Crystal record: LuNbS4 (I41/a)

This crystal was built from LaNbO4 (I41/a) by replacing O by S, then replacing La by Lu.

How was it computed?
Our DFT code relaxed the cell in r2SCAN, with our DFT code's soft PAW datasets, plane waves to 500 eV, Gaussian smearing of 0.02 eV. That geometry also served for the hybrid HSE06 (our DFT code). A copy was also relaxed with PBEsol (our DFT code).

Computing times, on virtual CPUs of a shared AMD EPYC server
Method | k-points | One run
r2SCAN (our DFT code) | 6×6×6 | 70 s on 1 CPU
PBEsol (our DFT code) | 6×6×6 | 45 s on 1 CPU
r2SCAN+D3(BJ)-ATM (our DFT code) | 6×6×6 | 49 s on 1 CPU
TM (VASP) | 6×6×6 | not given
B3LYP (VASP) | 3×3×3 | not given
HSE06 (our DFT code) | 3×3×3 | 42 s on 2 CPUs
PBEsol+DMFT (w2dynamics) | 6×6×6 | not given
One run is the wall time to compute the 12-atom cell from scratch, at fixed geometry with those k-points, plus any analysis of its bands, orbitals and charges, which differs between methods. DMFT's k-points and times are for primitive cells, which can have fewer atoms, and one run covers its bands and all the iterations of its loop.

A machine-learned potential finds that this structure, once disturbed, distorts and gains at least 74 meV per atom. The formation energy's elemental references include the S8 molecule.

What does the calculation predict?
Method | Band gap (eV) | Formation energy (eV/atom) | Volume per atom (Å³) | Harmonic-mean electron mass (m_e)
r2SCAN | 0.90 | −1.423 | 22.11 | 0.859
HSE06 | 1.43 | n/a | n/a | n/a
PBEsol | 0.52 | −1.209 | 21.25 | 0.860

In r2SCAN the gap is direct; the valence edge is mainly S p; the conduction edge is mainly Nb d. The hybrid B3LYP in the program VASP disagrees on the band gap, giving 1.85 eV. Dynamical mean-field theory (PBEsol+DMFT in w2dynamics; U = 3 eV and J = 0.48 eV on Nb d; a static U of 3 eV on S p; no 4f states) describes the paramagnet at 600 K. Such results depend on U and J, and a gap is typically 0.6 eV off. The paramagnet is an insulator, whose states are 5% Nb d just below the gap and 68% just above. It has a gap of about 0.9 eV and no large unscreened d moment.

What is known of its stability?
At 0 K, r2SCAN finds no imaginary vibration at the zone centre, though PBEsol finds it unstable against strain.

Where are the atoms?
The crystal is tetragonal (I41/a). Its primitive cell in POSCAR format:
LuNbS4
1.0
-3.1133 3.1133 6.8447
3.1133 -3.1133 6.8447
3.1133 3.1133 -6.8447
S Nb Lu
8 2 2
Direct
0.0616 0.0009 0.3934
0.6884 0.2491 0.1066
0.7509 0.8575 0.4393
0.9991 0.3925 0.0607
0.6075 0.6682 0.6066
0.1425 0.5818 0.8934
0.4182 0.3116 0.5607
0.3318 0.9384 0.9393
0.25 0.75 0.5
0.5 0.5 0
0.75 0.25 0.5
0 0 0